Monoclinic Mn2Fe2Pt2CoNi from first principles

Mn2Fe2Pt2CoNi was modelled from MnFePtNi (R3m; itself made from Ni3Fe by substitution) by making a 1 + 1 superlattice of Ni and Co (11-20) planes.

Method
We optimised the atoms and lattice with plane-wave PBEsol in our DFT code, keeping the symmetry. We then ran LAK (VASP) on the result. For comparison we relaxed it with the machine-learned potential MACE-MPA-0.

Computing times, on virtual CPUs of a shared Intel Xeon (Granite Rapids) server
Method | k-points | One run
PBEsol (our DFT code) | 14×8×5 | 2.3 min on 16 CPUs
LAK (VASP) | 14×8×5 | not given
MACE-MPA-0 | n/a | under 1 s on 1 CPU
One run is the wall time to compute the 8-atom cell from scratch, at fixed geometry with those k-points, plus any analysis of its bands, orbitals and charges, which differs between methods.

The formation energy's elemental references include antiferromagnetic fcc Mn. The density of states is a broadened average over interpolated bands, and can be 20% or more from the value at the Fermi level itself. The spins were started parallel, and another order may lie lower. The k-mesh alone can make changes of about 3% in the density of states, so its trend here is hardly resolved. A review of the runs doubts the density of states, as the average over energy may be far from the value at the Fermi level itself, and can even change the other way.

Properties
Property | PBEsol | MACE-MPA-0 | LAK
Formation energy (eV/atom) | 0.094 | 0.012 | n/a
Spin moment per atom (μB) | 1.75 | n/a | 2.01
Volume per atom (Å³) | 12.58 | 13.00 | n/a
Bulk modulus (GPa) | n/a | 139 | n/a
Density of states within 0.4 eV of E_F (states/eV per atom) | 1.15 | n/a | 0.50

It has no band gap in PBEsol.

Stability
At 0 K, MACE-MPA-0 finds no imaginary vibration in a supercell of 64 atoms. In PBEsol it is unstable against its elements.

Structure
The crystal is monoclinic, Pm (No. 6), with a = 4.613 Å, b = 2.656 Å, c = 8.354 Å, β = 100.5°. Its sites are Mn 1a (0.255, 0, 0.763), 1b (0.754, 1/2, 0.762); Fe 1a (0.001, 0, 0.006), 1b (0.504, 1/2, 0.006); Co 1a (0.744, 0, 0.231); Ni 1b (0.243, 1/2, 0.234); Pt 1a (0.499, 0, 0.500), 1b (0.999, 1/2, 0.498).